Relaxed structures: NiAg2Al3

Films of NiAg2Al3 with (110) faces were cut to different thicknesses. Each has the bulk's composition, and bare surfaces. Indices refer to the conventional cell of the ordered crystal (P4/mmm). The in-plane lattice was held at the bulk's, and all atoms relaxed.

The (110) surface of NiAg2Al3 (P4/mmm), 4.2 Å film, relaxed in PBE (VASP):
12
Lattice="10.3816 0 0 0 4.1773 0 0 0 15.0885" pbc="T T F"
Ag 2.037 0 6.434
Ag 8.345 0 6.434
Al 3.835 2.089 6.442
Al 6.547 2.089 6.442
Ni 5.191 0 6.617
Al 0 2.089 6.698
Al 0 0 8.39
Ni 5.191 2.089 8.472
Al 3.835 0 8.646
Al 6.547 0 8.646
Ag 2.037 2.089 8.655
Ag 8.345 2.089 8.655

The (110) surface of NiAg2Al3 (P4/mmm), 6.3 Å film, relaxed in PBE (VASP):
18
Lattice="10.3816 0 0 0 4.1773 0 0 0 17.1771" pbc="T T F"
Ag 1.95 0 6.432
Ag 8.432 0 6.432
Al 0 2.089 6.488
Al 3.814 2.089 6.456
Al 6.568 2.089 6.456
Ni 5.191 0 6.642
Al 0 0 8.589
Al 3.771 0 8.589
Al 6.611 0 8.589
Ag 1.886 2.089 8.589
Ni 5.191 2.089 8.589
Ag 8.495 2.089 8.589
Ni 5.191 0 10.535
Ag 1.95 0 10.745
Ag 8.432 0 10.745
Al 0 2.089 10.689
Al 3.814 2.089 10.721
Al 6.568 2.089 10.721

The (110) surface of NiAg2Al3 (P4/mmm), 8.4 Å film, relaxed in PBE (VASP):
24
Lattice="10.3816 0 0 0 4.1773 0 0 0 19.2656" pbc="T T F"
Ag 1.965 0 6.395
Ag 8.416 0 6.395
Al 0 2.089 6.406
Al 3.816 2.089 6.454
Al 6.566 2.089 6.454
Ni 5.191 0 6.649
Al 0 0 8.498
Al 3.768 0 8.603
Al 6.614 0 8.603
Ag 1.848 2.089 8.576
Ni 5.191 2.089 8.614
Ag 8.533 2.089 8.576
Ag 1.848 0 10.689
Ni 5.191 0 10.652
Ag 8.533 0 10.689
Al 3.768 2.089 10.663
Al 6.614 2.089 10.663
Al 0 2.089 10.767
Ni 5.191 2.089 12.616
Al 3.816 0 12.811
Al 6.566 0 12.811
Al 0 0 12.859
Ag 1.965 2.089 12.871
Ag 8.416 2.089 12.871
